Relaxed structures: MgPb2SnTe4

In MgPb2SnTe4, every Mg atom was replaced by Be or Cd. Each began in the structure of MgPb2SnTe4, and the atoms and the lattice relaxed within its symmetry.

MgPb2SnTe4 (P2/m), relaxed in LDA (SIESTA):
{"group": "P2/m", "cell": {"a": 7.626, "b": 4.422, "c": 7.686, "beta": 109.36}, "sites": [["Mg", "1f", 0, 0.5, 0.5], ["Pb", "1a", 0, 0, 0], ["Pb", "1e", 0.5, 0.5, 0], ["Sn", "1g", 0.5, 0, 0.5], ["Te", "2m", 0.2345, 0, 0.7295], ["Te", "2n", 0.2453, 0.5, 0.2646]]}

CdPb2SnTe4 (P2/m), held on the lattice of MgPb2SnTe4, relaxed in r2SCAN (our DFT code):
{"group": "P2/m", "cell": {"a": 7.758, "b": 4.491, "c": 7.817, "beta": 109.28}, "sites": [["Cd", "1f", 0, 0.5, 0.5], ["Pb", "1a", 0, 0, 0], ["Pb", "1e", 0.5, 0.5, 0], ["Sn", "1g", 0.5, 0, 0.5], ["Te", "2m", 0.2384, 0, 0.733], ["Te", "2n", 0.2481, 0.5, 0.2628]]}

CdPb2SnTe4 (P2/m), held on the lattice of MgPb2SnTe4, relaxed in PBEsol (our DFT code):
{"group": "P2/m", "cell": {"a": 7.66, "b": 4.437, "c": 7.722, "beta": 109.32}, "sites": [["Cd", "1f", 0, 0.5, 0.5], ["Pb", "1a", 0, 0, 0], ["Pb", "1e", 0.5, 0.5, 0], ["Sn", "1g", 0.5, 0, 0.5], ["Te", "2m", 0.2377, 0, 0.7321], ["Te", "2n", 0.2482, 0.5, 0.2631]]}
